Relaxed structures: Si3C2Ge

One point defect at a time was put into Si3C2Ge: Ge vacancy; C interstitial; F interstitial. The perfect cell has 48 atoms. Its lattice was held, and the atoms relaxed.

Si3C2Ge (P-4m2), relaxed in r2SCAN:
{"group": "P-4m2", "cell": {"a": 3.288, "c": 14.647}, "sites": [["C", "1a", 0, 0, 0], ["C", "1c", 0.5, 0.5, 0.5], ["C", "2e", 0, 0, 0.3586], ["Ge", "2f", 0.5, 0.5, 0.179], ["Si", "2g", 0, 0.5, 0.2887], ["Si", "2g", 0, 0.5, 0.5709], ["Si", "2g", 0, 0.5, 0.9308]]}

Si3C2Ge (P-4m2), relaxed in PBEsol:
{"group": "P-4m2", "cell": {"a": 3.261, "c": 14.788}, "sites": [["C", "1a", 0, 0, 0], ["C", "1c", 0.5, 0.5, 0.5], ["C", "2e", 0, 0, 0.3595], ["Ge", "2f", 0.5, 0.5, 0.1792], ["Si", "2g", 0, 0.5, 0.2912], ["Si", "2g", 0, 0.5, 0.5704], ["Si", "2g", 0, 0.5, 0.933]]}

A neutral Ge vacancy in Si3C2Ge (P-4m2), 48-atom cell, relaxed in r2SCAN:
{"group": "Imm2", "cell": {"a": 6.577, "b": 6.577, "c": 29.294}, "sites": [["C", "2a", 0, 0, 0.001], ["C", "2a", 0, 0, 0.499], ["C", "2b", 0, 0.5, 0.001], ["C", "2b", 0, 0.5, 0.4996], ["C", "8e", 0.2453, 0.2499, 0.5709], ["C", "8e", 0.2488, 0.2489, 0.9295], ["C", "8e", 0.2493, 0.2457, 0.2497], ["Ge", "2a", 0, 0, 0.1569], ["Ge", "2a", 0, 0, 0.341], ["Ge", "2a", 0, 0, 0.6645], ["Ge", "2a", 0, 0, 0.8386], ["Ge", "2b", 0, 0.5, 0.1601], ["Ge", "2b", 0, 0.5, 0.3384], ["Ge", "2b", 0, 0.5, 0.8399], ["Si", "4c", 0.1966, 0.5, 0.6061], ["Si", "4c", 0.2416, 0, 0.6058], ["Si", "4c", 0.2477, 0, 0.2856], ["Si", "4c", 0.2486, 0.5, 0.9648], ["Si", "4c", 0.2487, 0, 0.9652], ["Si", "4c", 0.2488, 0, 0.7827], ["Si", "4d", 0, 0.2444, 0.2149], ["Si", "4d", 0, 0.2478, 0.8943], ["Si", "4d", 0, 0.2479, 0.5347], ["Si", "4d", 0, 0.2482, 0.037], ["Si", "4d", 0, 0.2532, 0.3948], ["Si", "4d", 0, 0.3037, 0.7139]]}

A neutral Ge vacancy in Si3C2Ge (P-4m2), 48-atom cell, relaxed in PBEsol:
{"group": "Imm2", "cell": {"a": 6.521, "b": 6.521, "c": 29.576}, "sites": [["C", "2a", 0, 0, 0.0012], ["C", "2a", 0, 0, 0.4994], ["C", "2b", 0, 0.5, 0.0014], ["C", "2b", 0, 0.5, 0.5], ["C", "8e", 0.2455, 0.2507, 0.571], ["C", "8e", 0.2489, 0.2491, 0.93], ["C", "8e", 0.249, 0.2543, 0.7491], ["Ge", "2a", 0, 0, 0.1564], ["Ge", "2a", 0, 0, 0.3414], ["Ge", "2a", 0, 0, 0.6645], ["Ge", "2a", 0, 0, 0.8385], ["Ge", "2b", 0, 0.5, 0.1597], ["Ge", "2b", 0, 0.5, 0.3379], ["Ge", "2b", 0, 0.5, 0.8401], ["Si", "4c", 0.1956, 0.5, 0.6063], ["Si", "4c", 0.24, 0, 0.6052], ["Si", "4c", 0.2472, 0, 0.2843], ["Si", "4c", 0.2475, 0, 0.7811], ["Si", "4c", 0.2483, 0.5, 0.9653], ["Si", "4c", 0.2487, 0, 0.9656], ["Si", "4d", 0, 0.244, 0.215], ["Si", "4d", 0, 0.2469, 0.8956], ["Si", "4d", 0, 0.2481, 0.0373], ["Si", "4d", 0, 0.2484, 0.5349], ["Si", "4d", 0, 0.256, 0.3961], ["Si", "4d", 0, 0.3054, 0.713]]}

A neutral C interstitial in Si3C2Ge (P-4m2), 48-atom cell, relaxed in r2SCAN:
49
Lattice="0 6.5767 0 -6.5767 0 0 3.2883 3.2883 14.6469" pbc="T T T"
Si -1.642 3.543 0.792
Si -1.642 6.303 0.792
Si -4.852 3.234 0.982
Si -4.852 6.612 0.982
Ge -1.686 1.635 2.216
Ge -4.926 4.923 2.612
Ge -4.746 1.635 2.664
Ge -1.647 4.923 2.715
C 0.005 1.635 2.928
Si -2.929 1.635 4.345
Si -3.312 4.923 4.306
Si 0.033 4.923 4.332
Si -0.44 1.635 4.618
C -3.279 3.299 5.318
C -3.279 6.547 5.318
C 0.016 3.333 5.417
C 0.016 6.513 5.417
Si -4.912 3.285 6.345
Si -4.912 6.561 6.345
Si -1.645 3.297 6.372
Si -1.645 6.548 6.372
C -4.901 4.923 7.388
C -1.655 4.923 7.415
C -4.911 8.211 7.371
C -1.635 8.211 7.404
Si -3.284 4.923 8.395
Si 0.017 4.923 8.376
Si -3.278 8.211 8.392
Si 0.02 8.211 8.386
C -3.281 3.284 9.406
C 0.022 3.283 9.409
C -3.281 6.562 9.406
C 0.022 6.563 9.409
Si -1.636 3.276 10.397
Si 1.667 3.291 10.417
Si -1.636 6.569 10.397
Si 1.667 6.555 10.417
Ge -1.609 4.923 11.984
Ge 1.712 4.923 12.037
Ge -1.744 8.211 11.969
Ge 1.638 8.211 11.984
Si -0.057 8.211 13.489
Si -3.203 4.923 13.639
Si 0.02 4.923 13.586
Si -3.342 8.211 13.657
C -0.018 6.617 14.504
C -0.018 9.805 14.504
C -3.196 3.282 14.61
C -3.196 6.564 14.61

A neutral C interstitial in Si3C2Ge (P-4m2), 48-atom cell, relaxed in PBEsol:
49
Lattice="0 6.5212 0 -6.5212 0 0 3.2606 3.2606 14.7878" pbc="T T T"
Si -1.638 3.535 0.79
Si -1.638 6.228 0.79
Si -4.808 3.175 0.992
Si -4.808 6.587 0.992
Ge -1.724 1.621 2.236
Ge -4.873 4.881 2.629
Ge -4.693 1.621 2.736
Ge -1.626 4.881 2.759
C -0.011 1.621 2.933
Si -2.887 1.621 4.421
Si -3.287 4.881 4.367
Si 0.054 4.881 4.384
Si -0.425 1.621 4.645
C -3.248 3.269 5.381
C -3.248 6.494 5.381
C 0.025 3.3 5.462
C 0.025 6.462 5.462
Si -4.865 3.256 6.409
Si -1.623 3.274 6.433
Si -4.865 6.506 6.409
Si -1.623 6.489 6.433
C -4.866 8.142 7.44
C -4.859 4.881 7.456
C -1.633 4.881 7.485
C -1.614 8.142 7.462
Si -3.253 4.881 8.47
Si 0.022 4.881 8.454
Si -3.245 8.142 8.462
Si 0.025 8.142 8.458
C -3.249 3.255 9.487
C 0.026 3.253 9.493
C -3.249 6.508 9.487
C 0.026 6.51 9.493
Si -1.619 3.246 10.468
Si 1.658 3.262 10.49
Si -1.619 6.517 10.468
Si 1.658 6.501 10.49
Ge -1.577 4.881 12.093
Ge -1.792 8.142 12.078
Ge 1.6 8.142 12.107
Ge 1.717 4.881 12.151
Si -0.112 8.142 13.623
Si 0.033 4.881 13.742
Si -3.155 4.881 13.798
Si -3.351 8.142 13.833
C -0.027 6.561 14.637
C -0.027 9.723 14.637
C -3.17 3.263 14.767
C -3.17 6.5 14.767

A neutral F interstitial in Si3C2Ge (P-4m2), 48-atom cell, relaxed in r2SCAN (doubtful: the cell, or its vacuum, may be too small for this result):
49
Lattice="0 6.5767 0 -6.5767 0 0 3.2883 3.2883 14.6469" pbc="T T T"
Si -4.984 0.278 1.001
Si -4.984 3.026 1.001
Si -1.695 3.271 0.979
Si -1.695 6.61 0.979
Ge -0.5 1.652 2.219
Ge -3.373 1.652 2.344
Ge -5.058 4.94 2.542
Ge -1.78 4.94 2.61
F -5.212 1.652 4.124
Si -3.421 4.94 4.276
Si -0.092 4.94 4.269
Si -0.341 1.652 4.507
Si -2.862 1.652 4.563
C -3.347 3.348 5.365
C -0.115 3.364 5.364
C -3.347 6.533 5.365
C -0.115 6.517 5.364
Si -5.013 3.315 6.314
Si -5.013 6.565 6.314
Si -1.723 3.345 6.38
Si -1.723 6.535 6.38
C 1.564 1.652 7.332
C -1.72 4.94 7.437
C 1.571 4.94 7.374
C -1.722 8.229 7.381
Si -3.373 4.94 8.377
Si -0.06 4.94 8.374
Si -3.371 8.229 8.355
Si -0.068 8.229 8.355
C -3.368 3.291 9.382
C -0.06 3.294 9.379
C -3.368 6.589 9.382
C -0.06 6.586 9.379
Si -1.711 3.29 10.364
Si 1.575 3.296 10.387
Si -1.711 6.591 10.364
Si 1.575 6.584 10.387
Ge -1.711 4.94 11.953
Ge 1.588 4.94 11.987
Ge -1.677 8.229 11.951
Ge 1.594 8.229 11.967
Si -3.32 8.229 13.537
Si -3.319 4.94 13.589
Si -0.085 4.94 13.576
Si -0.044 8.229 13.565
C -0.04 3.278 14.533
C -0.04 6.603 14.533
C 3.234 6.629 14.516
C 3.234 9.828 14.516

A neutral F interstitial in Si3C2Ge (P-4m2), 48-atom cell, relaxed in PBEsol (doubtful: the cell, or its vacuum, may be too small for this result):
49
Lattice="0 6.5212 0 -6.5212 0 0 3.2606 3.2606 14.7878" pbc="T T T"
Si -4.993 0.325 0.976
Si -4.993 2.951 0.976
Si -1.727 3.198 0.984
Si -1.727 6.599 0.984
Ge -3.24 1.638 2.349
Ge -0.343 1.638 2.279
Ge -4.985 4.899 2.517
Ge -1.725 4.899 2.618
F -5.094 1.638 4.167
Si -3.378 4.899 4.347
Si -0.039 4.899 4.349
Si -2.822 1.638 4.605
Si -0.338 1.638 4.574
C -3.303 3.319 5.419
C -0.091 3.336 5.431
C -3.303 6.478 5.419
C -0.091 6.461 5.431
Si -4.953 3.287 6.386
Si -1.696 3.317 6.45
Si -4.953 6.51 6.386
Si -1.696 6.481 6.45
C 1.561 1.638 7.405
C 1.569 4.899 7.447
C -1.7 8.159 7.446
C -1.699 4.899 7.511
Si -3.337 8.159 8.435
Si -0.062 8.159 8.433
Si -3.34 4.899 8.461
Si -0.054 4.899 8.454
C -3.34 3.263 9.469
C -0.061 3.266 9.464
C -3.34 6.534 9.469
C -0.061 6.532 9.464
Si -1.699 3.255 10.444
Si -1.699 6.542 10.444
Si 1.558 3.27 10.466
Si 1.558 6.527 10.466
Ge -1.714 4.899 12.063
Ge 1.551 4.899 12.099
Ge -1.705 8.159 12.073
Ge 1.538 8.159 12.073
Si -3.319 4.899 13.728
Si -0.111 4.899 13.722
Si -3.351 8.159 13.688
Si -0.082 8.159 13.714
C -0.084 3.247 14.671
C 3.155 3.233 14.657
C -0.084 6.55 14.671
C 3.155 6.565 14.657
